Relaxed structures: MgCd2ZnSe4

In MgCd2ZnSe4, every Se atom was replaced by S or Te. Each began in the structure of MgCd2ZnSe4, and the atoms and the lattice relaxed within its symmetry.

MgCd2ZnS4 (P-42m), held on the lattice of MgCd2ZnSe4, relaxed in r2SCAN:
{"group": "P-42m", "cell": {"a": 5.967, "c": 5.97}, "sites": [["Cd", "2f", 0, 0.5, 0.5], ["Mg", "1d", 0.5, 0.5, 0], ["S", "4n", 0.2427, 0.2427, 0.2321], ["Zn", "1a", 0, 0, 0]]}
